Relaxed structures: BaSr3Pd

Films of BaSr3Pd with (100) faces were cut to different thicknesses. Each has the bulk's composition, and bare surfaces. The in-plane lattice was held at the bulk's, and all atoms relaxed.

The (100) surface of BaSr3Pd (I4mm), 6.0 Å film, relaxed in r2SCAN:
10
Lattice="6.1483 0 0 0 12.6832 0 0 0 16.0227" pbc="T T F"
Ba 3.074 6.482 6.186
Sr 0 2.942 6.499
Pd 3.074 9.45 6.65
Sr 0 9.573 6.631
Sr 3.074 12.43 6.687
Sr 0 6.088 9.335
Pd 0 3.108 9.373
Sr 3.074 3.231 9.392
Sr 3.074 9.284 9.524
Ba 0 0.14 9.837

The (100) surface of BaSr3Pd (I4mm), 6.0 Å film, relaxed in PBEsol:
10
Lattice="6.0454 0 0 0 12.2607 0 0 0 16.0227" pbc="T T F"
Ba 3.023 6.212 6.239
Sr 0 2.858 6.507
Sr 0 9.256 6.628
Pd 3.023 9.123 6.68
Sr 3.023 12.066 6.717
Pd 0 2.993 9.343
Sr 0 5.936 9.305
Sr 3.023 3.126 9.395
Sr 3.023 8.989 9.516
Ba 0 0.081 9.784

The (100) surface of BaSr3Pd (I4mm), 9.1 Å film, relaxed in r2SCAN:
15
Lattice="6.1483 0 0 0 12.6832 0 0 0 19.0454" pbc="T T F"
Ba 3.074 6.457 6.262
Sr 3.074 12.405 6.392
Sr 0 3.046 6.541
Pd 3.074 9.435 6.55
Sr 0 9.49 6.502
Ba 0 0.076 9.523
Sr 3.074 3.132 9.523
Pd 0 3.158 9.523
Sr 0 6.162 9.523
Sr 3.074 9.412 9.523
Sr 0 3.046 12.504
Pd 3.074 9.435 12.496
Sr 0 9.49 12.543
Sr 3.074 12.405 12.654
Ba 3.074 6.457 12.784

The (100) surface of BaSr3Pd (I4mm), 9.1 Å film, relaxed in PBEsol:
15
Lattice="6.0454 0 0 0 12.2607 0 0 0 19.0454" pbc="T T F"
Ba 3.023 6.188 6.355
Sr 0 9.169 6.52
Sr 3.023 12.043 6.47
Sr 0 2.957 6.587
Pd 3.023 9.109 6.589
Ba 0 0.023 9.523
Pd 0 3.047 9.523
Sr 3.023 3.023 9.523
Sr 0 6.013 9.523
Sr 3.023 9.114 9.523
Sr 0 2.957 12.458
Pd 3.023 9.109 12.456
Sr 0 9.169 12.525
Sr 3.023 12.043 12.576
Ba 3.023 6.188 12.691

The (100) surface of BaSr3Pd (I4mm), 12.1 Å film, relaxed in r2SCAN:
20
Lattice="6.1483 0 0 0 12.6832 0 0 0 22.068" pbc="T T F"
Ba 3.074 6.462 6.205
Sr 3.074 12.408 6.393
Sr 0 3.012 6.521
Pd 3.074 9.44 6.528
Sr 0 9.51 6.461
Sr 3.074 3.103 9.449
Sr 0 6.149 9.399
Ba 0 0.059 9.545
Pd 0 3.144 9.488
Sr 3.074 9.441 9.499
Ba 3.074 6.4 12.523
Sr 0 3.1 12.569
Sr 0 9.445 12.619
Pd 3.074 9.486 12.58
Sr 3.074 12.491 12.669
Pd 0 3.098 15.541
Sr 3.074 9.354 15.547
Sr 3.074 3.168 15.607
Sr 0 6.067 15.675
Ba 0 0.121 15.863

The (100) surface of BaSr3Pd (I4mm), 12.1 Å film, relaxed in PBEsol:
20
Lattice="6.0454 0 0 0 12.2607 0 0 0 22.068" pbc="T T F"
Ba 3.023 6.192 6.338
Sr 0 9.19 6.512
Sr 3.023 12.046 6.504
Sr 0 2.928 6.581
Pd 3.023 9.113 6.602
Sr 0 5.998 9.448
Pd 0 3.03 9.5
Sr 3.023 3.003 9.471
Sr 3.023 9.131 9.532
Ba 0 0.008 9.563
Sr 0 3.001 12.536
Ba 3.023 6.138 12.505
Sr 0 9.133 12.598
Pd 3.023 9.16 12.568
Sr 3.023 12.129 12.62
Pd 0 2.982 15.466
Sr 3.023 9.059 15.487
Sr 3.023 3.06 15.556
Sr 0 5.916 15.565
Ba 0 0.061 15.731
